Relaxed structures: Ta3Nb4VN8

One point defect at a time was put into Ta3Nb4VN8: Nb vacancy (site 2 of 4); Nb vacancy (site 3 of 4); V-on-Nb antisite (site 4 of 4). The perfect cell has 32 atoms. Its lattice was held, and the atoms relaxed.

Ta3Nb4VN8 (Cm), relaxed in PBEsol:
{"group": "Cm", "cell": {"a": 16.139, "b": 2.911, "c": 7.583, "beta": 111.02}, "sites": [["N", "2a", 0.0792, 0, 0.9123], ["N", "2a", 0.0828, 0.5, 0.4161], ["N", "2a", 0.207, 0, 0.29], ["N", "2a", 0.2091, 0.5, 0.7917], ["N", "2a", 0.3348, 0.5, 0.1662], ["N", "2a", 0.3359, 0, 0.6702], ["N", "2a", 0.4581, 0, 0.0377], ["N", "2a", 0.4594, 0.5, 0.5494], ["Nb", "2a", 0.1025, 0, 0.6486], ["Nb", "2a", 0.2291, 0.5, 0.5206], ["Nb", "2a", 0.2296, 0, 0.0204], ["Nb", "2a", 0.3555, 0, 0.4003], ["Ta", "2a", 0.1024, 0.5, 0.1407], ["Ta", "2a", 0.3557, 0.5, 0.8941], ["Ta", "2a", 0.4791, 0.5, 0.272], ["V", "2a", 0.4796, 0, 0.7698]]}

A neutral Nb vacancy (site 2 of 4) in Ta3Nb4VN8 (Cm), 32-atom cell, relaxed in r2SCAN:
31
Lattice="0 5.8544 0 2.7342 0 -7.1194 -8.1141 -1.4636 -0.0011" pbc="T T T"
N 1.195 0 -6.505
N 1.212 2.924 -6.482
Ta -3.322 1.465 -6.367
Ta -3.322 4.39 -6.367
N -1.242 1.46 -5.65
N -1.242 4.393 -5.646
V -5.719 2.926 -5.458
V -5.641 0.002 -5.353
N -3.545 0.001 -4.823
N -3.622 2.926 -4.751
Nb 0.092 -0.006 -4.64
Nb 0.1 2.932 -4.62
N -6 1.543 -3.931
N -6.009 4.313 -3.941
Nb -2.32 1.429 -3.69
Nb -2.326 4.425 -3.689
N -0.177 1.467 -2.958
N -0.212 4.386 -2.953
Nb -4.746 2.927 -2.838
N -2.569 2.923 -2.073
N -2.427 0.007 -2.046
Ta -6.99 1.478 -1.955
Ta -6.987 4.377 -1.957
N -5.013 1.541 -1.14
N -5.012 4.316 -1.139
Ta -1.235 1.458 -0.987
Ta -1.255 4.395 -1
N -7.298 -0.001 -0.293
Nb -3.707 0 -0.275
N -7.338 2.928 -0.284
Nb -3.69 2.927 -0.147

A neutral Nb vacancy (site 2 of 4) in Ta3Nb4VN8 (Cm), 32-atom cell, relaxed in PBEsol:
31
Lattice="0 5.8227 0 2.72 0 -7.0788 -8.0694 -1.4557 -0.0001" pbc="T T T"
N 1.192 0.001 -6.464
N 1.211 2.907 -6.441
Ta -3.304 1.457 -6.329
Ta -3.304 4.366 -6.329
N -1.233 1.451 -5.618
N -1.232 4.371 -5.614
V -5.682 2.91 -5.429
V -5.609 0.002 -5.33
N -3.531 0.001 -4.79
N -3.602 2.911 -4.723
Nb 0.089 -0.005 -4.611
Nb 0.096 2.916 -4.592
N -5.964 1.537 -3.913
N -5.972 4.287 -3.922
Nb -2.313 1.422 -3.667
Nb -2.317 4.4 -3.666
N -0.185 1.459 -2.947
N -0.213 4.362 -2.94
Nb -4.711 2.911 -2.822
N -2.553 2.907 -2.059
N -2.416 0.006 -2.035
Ta -6.949 1.463 -1.946
Ta -6.946 4.36 -1.947
N -4.98 1.534 -1.131
N -4.979 4.291 -1.13
Ta -1.231 1.451 -0.984
Ta -1.246 4.371 -0.996
N -7.266 -0.001 -0.281
Nb -3.685 0 -0.27
N -7.298 2.912 -0.28
Nb -3.666 2.912 -0.144

A neutral Nb vacancy (site 3 of 4) in Ta3Nb4VN8 (Cm), 32-atom cell, relaxed in r2SCAN:
31
Lattice="0 5.8544 0 2.7342 0 -7.1194 -8.1141 -1.4636 -0.0011" pbc="T T T"
N 1.195 -0.007 -6.509
N 1.198 2.933 -6.507
Ta -3.353 1.465 -6.36
Ta -3.284 4.391 -6.226
N -1.158 4.392 -5.693
N -1.242 1.462 -5.601
V -5.691 0.014 -5.483
V -5.699 2.912 -5.505
N -3.7 0.081 -4.799
N -3.707 2.848 -4.806
Nb 0.109 -0.032 -4.612
Nb 0.097 2.96 -4.61
N -5.974 1.458 -3.9
N -5.95 4.396 -3.908
Nb -2.364 1.462 -3.672
N -0.212 1.459 -2.966
Nb -4.639 0 -2.867
Nb -4.632 2.928 -2.869
N -0.079 4.399 -2.945
N -2.581 0.075 -2.033
N -2.58 2.853 -2.033
Ta -7.007 1.469 -1.941
Ta -6.996 4.386 -1.916
N -4.984 1.465 -1.203
N -4.965 4.389 -1.176
Ta -1.303 4.392 -1.138
Ta -1.283 1.462 -0.998
N -7.333 2.937 -0.274
N -7.313 -0.015 -0.249
Nb -3.659 0 -0.151
Nb -3.659 2.927 -0.152

A neutral Nb vacancy (site 3 of 4) in Ta3Nb4VN8 (Cm), 32-atom cell, relaxed in PBEsol:
31
Lattice="0 5.8227 0 2.72 0 -7.0788 -8.0694 -1.4557 -0.0001" pbc="T T T"
N 1.192 -0.008 -6.47
N 1.195 2.919 -6.468
Ta -3.332 1.457 -6.324
Ta -3.266 4.368 -6.191
N -1.149 4.368 -5.662
N -1.23 1.454 -5.576
V -5.659 0.014 -5.451
V -5.667 2.897 -5.471
N -3.684 0.083 -4.768
N -3.692 2.831 -4.775
Nb 0.1 -0.03 -4.583
Nb 0.09 2.942 -4.581
N -5.936 1.449 -3.882
N -5.916 4.373 -3.889
Nb -2.344 1.454 -3.656
N -0.209 1.451 -2.95
Nb -4.604 2.916 -2.851
N -0.081 4.375 -2.931
Nb -4.609 -0.004 -2.85
N -2.57 0.075 -2.02
N -2.569 2.837 -2.021
Ta -6.967 1.46 -1.93
Ta -6.958 4.363 -1.905
N -4.95 1.456 -1.197
N -4.937 4.366 -1.164
Ta -1.296 4.368 -1.129
Ta -1.276 1.454 -0.994
N -7.297 2.923 -0.268
N -7.275 -0.016 -0.243
Nb -3.638 0.001 -0.149
Nb -3.637 2.911 -0.15

A neutral V-on-Nb antisite (site 4 of 4) in Ta3Nb4VN8 (Cm), 32-atom cell, relaxed in r2SCAN:
32
Lattice="0 5.8544 0 2.7342 0 -7.1194 -8.1141 -1.4636 -0.0011" pbc="T T T"
N 1.19 0 -6.457
N 1.2 2.927 -6.496
Ta -3.329 1.463 -6.365
Ta -3.327 4.392 -6.37
N -1.211 1.453 -5.619
N -1.21 4.402 -5.62
V -5.701 -0.022 -5.474
V -5.701 2.949 -5.474
N -3.612 -0.002 -4.776
N -3.609 2.929 -4.775
V 0.117 0 -4.618
Nb 0.107 2.927 -4.617
N -5.963 1.463 -3.906
N -5.997 4.391 -3.931
Nb -2.273 1.459 -3.712
Nb -2.272 4.396 -3.713
N -0.199 1.454 -2.984
N -0.199 4.4 -2.984
Nb -4.676 -0.001 -2.852
Nb -4.677 2.928 -2.855
N -2.561 0 -2.059
N -2.559 2.927 -2.07
Ta -7.042 4.391 -1.967
Ta -7.033 1.464 -1.943
N -4.98 1.46 -1.179
N -4.985 4.394 -1.185
Ta -1.275 1.462 -0.999
Ta -1.275 4.392 -0.999
N -7.329 -0.005 -0.278
N -7.328 2.932 -0.277
Nb -3.661 0 -0.117
Nb -3.669 2.927 -0.141

A neutral V-on-Nb antisite (site 4 of 4) in Ta3Nb4VN8 (Cm), 32-atom cell, relaxed in PBEsol:
32
Lattice="0 5.8227 0 2.72 0 -7.0788 -8.0694 -1.4557 -0.0001" pbc="T T T"
N 1.199 2.911 -6.456
N 1.183 0 -6.418
Ta -3.309 1.455 -6.327
Ta -3.307 4.368 -6.331
N -1.199 1.441 -5.586
N -1.198 4.381 -5.586
V -5.665 -0.019 -5.443
V -5.665 2.93 -5.443
N -3.597 -0.002 -4.744
N -3.593 2.914 -4.743
V 0.113 0 -4.59
Nb 0.107 2.911 -4.59
N -5.924 1.455 -3.888
N -5.962 4.367 -3.909
Nb -2.264 1.45 -3.691
Nb -2.263 4.372 -3.691
N -0.199 1.443 -2.973
N -0.199 4.38 -2.973
Nb -4.65 -0.001 -2.834
Nb -4.65 2.912 -2.837
N -2.549 2.912 -2.059
N -2.552 0 -2.049
Ta -7.003 4.367 -1.953
Ta -6.995 1.456 -1.932
N -4.948 1.452 -1.172
N -4.952 4.37 -1.178
Ta -1.27 1.454 -0.995
Ta -1.27 4.369 -0.995
N -7.292 -0.005 -0.272
N -7.292 2.916 -0.271
Nb -3.639 0 -0.117
Nb -3.646 2.912 -0.139
